Relaxed structures: ZnWO4

Films of ZnWO4 with (001) faces were cut to different thicknesses. Each has the bulk's composition, and bare surfaces. The in-plane lattice was held at the bulk's, and all atoms relaxed.

The (001) surface of ZnWO4 (P2/c), 9.8 Å film, relaxed in PBEsol (VASP):
24
Lattice="4.6702 0 0 0 5.7136 0 0 0 22.1785" pbc="T T F"
O 3.845 0.484 6.44
O 3.527 3.224 6.46
Zn 2.763 4.768 7.267
W 4.127 1.887 7.511
O 1.204 2.112 7.813
O 1.179 5.101 8.299
O 3.55 0.92 9.046
O 3.602 3.67 8.989
W 0.181 4.817 9.767
Zn 2.09 1.925 9.859
O 1.205 3.566 10.55
O 0.907 0.64 10.777
O 3.628 5.074 11.402
O 3.33 2.147 11.628
Zn 2.445 3.789 12.319
W 4.355 0.897 12.412
O 0.985 4.793 13.132
O 0.934 2.044 13.189
O 3.357 0.612 13.879
O 3.332 3.602 14.366
W 0.409 3.827 14.667
Zn 1.772 0.946 14.912
O 1.009 2.49 15.719
O 0.69 5.23 15.739
